Relaxed structures: Mo2VS4Se2

In a sheet of Mo2VS4Se2, every Mo atom was replaced by W or Re. Each began in the structure of Mo2VS4Se2, and the atoms and the in-plane lattice relaxed within its symmetry.

A sheet of Mo2VS4Se2, relaxed in PBEsol (GPAW):
9
Lattice="8.4456 0.0008 0 -0.6019 3.1304 0 0 0 16.2416" pbc="T T F"
S 7.257 1.395 6.513
S 4.195 2.43 6.491
S 1.836 0.353 6.59
Mo 5.426 1.043 8.003
V 2.421 2.088 8.003
Mo 7.831 3.129 8.052
S 4.192 2.429 9.508
Se 1.866 0.359 9.683
Se 7.211 1.386 9.748

A sheet of Mo2VS4Se2, relaxed in RPBE (SIESTA):
9
Lattice="8.6774 0.0008 0 -0.6184 3.2163 0 0 0 16.2416" pbc="T T F"
S 7.457 1.434 6.504
S 4.314 2.497 6.458
S 1.88 0.362 6.573
Mo 5.57 1.071 7.989
V 2.495 2.147 7.997
Mo 8.044 3.214 8.051
S 4.313 2.497 9.507
Se 1.922 0.369 9.725
Se 7.397 1.422 9.788

A sheet of W2VS4Se2, spin-polarized, relaxed in PBEsol (GPAW):
9
Lattice="8.4606 0.0016 0 -0.6026 3.1343 0 0 0 16.2909" pbc="T T F"
S 7.272 1.398 6.527
S 4.201 2.433 6.512
S 1.836 0.353 6.609
W 5.434 1.045 8.027
V 2.419 2.09 8.034
W 7.853 3.135 8.073
S 4.198 2.432 9.535
Se 1.87 0.359 9.712
Se 7.228 1.39 9.779

A sheet of W2VS4Se2, spin-polarized, relaxed in RPBE (SIESTA):
9
Lattice="8.6824 0.0019 0 -0.6183 3.2161 0 0 0 16.2909" pbc="T T F"
S 7.464 1.435 6.52
S 4.319 2.498 6.479
S 1.874 0.36 6.59
W 5.573 1.072 8.012
V 2.485 2.145 8.027
W 8.06 3.217 8.071
S 4.317 2.498 9.531
Se 1.923 0.37 9.756
Se 7.406 1.424 9.82

A sheet of Re2VS4Se2, relaxed in PBEsol (GPAW):
9
Lattice="8.4736 0.0358 0 -0.5909 3.0733 0 0 0 16.2639" pbc="T T F"
S 4.187 2.399 6.51
S 1.874 0.36 6.551
S 7.258 1.395 6.581
Re 0.109 0.021 8.034
Re 5.359 1.03 8.025
V 2.452 2.065 8.042
S 4.197 2.4 9.538
Se 1.877 0.361 9.731
Se 7.238 1.392 9.679

A sheet of Re2VS4Se2, relaxed in RPBE (SIESTA):
9
Lattice="8.7066 0.0305 0 -0.6095 3.1699 0 0 0 16.2639" pbc="T T F"
S 1.907 0.367 6.543
S 4.314 2.473 6.482
S 7.461 1.435 6.57
Re 0.097 0.019 8.032
Re 5.508 1.059 8.011
V 2.522 2.128 8.034
S 4.322 2.474 9.53
Se 7.426 1.428 9.726
Se 1.937 0.372 9.763
